Computed properties of ScLuBiAlO6 (R3)

This crystal was derived from ScIn2AlO6 (R3; itself made from In2O3 by substitution) by replacing In by Ga, then replacing 50% of the Ga by Bi in an ordered pattern, then replacing Ga by Lu.

Method
The geometry is from PBE (our DFT code, 420 eV cutoff) under symmetry constraints. Single-point runs followed with the hybrid r2SCAN0 (VASP). Values from the machine-learned potential SevenNet-l3i5 follow a separate relaxation.

Computing times, on virtual CPUs of a shared Intel Xeon (Granite Rapids) server
Method | k-points | One run
PBE (our DFT code) | 6×6×6 | 1.7 min on 1 CPU
r2SCAN (our DFT code) | 6×6×6 | 55 s on 1 CPU
r2SCAN0 (VASP) | 3×3×3 | not given
SevenNet-l3i5 | n/a | 1.8 s on 1 CPU
One run is the wall time to compute the 10-atom cell from scratch, at fixed geometry with those k-points, plus any analysis of its bands, orbitals and charges, which differs between methods.

The r2SCAN0 k-mesh misses a band edge, which was reached by a step of 0.22 eV along the PBE bands. Spin-orbit coupling is left out of the properties listed below, though the crystal holds Bi.

Structure
The crystal is trigonal (R3). Its primitive cell in extended XYZ format, in Å:
10
Lattice="2.7664 1.5972 4.7108 -2.7664 1.5972 4.7108 0 -3.1943 4.7108" pbc="T T T"
O 0.534 1.375 10.511
O 0.924 -1.149 10.511
O -1.457 -0.225 10.511
O 1.706 0.107 8.211
O -0.946 1.424 8.211
O -0.76 -1.531 8.211
Al 0 0 9.172
Sc 0 0 12.132
Bi 0 0 5.24
Lu 0 0 2.085

Properties
Property | Method and value
Band gap (eV) | PBE gives 2.67, r2SCAN0 gives 4.71
Formation energy (eV/atom) | PBE gives −2.679, SevenNet-l3i5 gives −2.751
Volume per atom (Å³) | PBE gives 12.49, SevenNet-l3i5 gives 12.39
Bulk modulus (GPa) | PBE gives 147, SevenNet-l3i5 gives 144
Harmonic-mean electron mass (m_e) | PBE gives 1.250
Shear modulus (GPa) | PBE gives 67, SevenNet-l3i5 gives 65

In PBE the gap is direct; the valence edge is mainly O p; the conduction edge is mainly Bi p and O p.

Stability
At 0 K, PBE finds no imaginary vibration at the zone centre.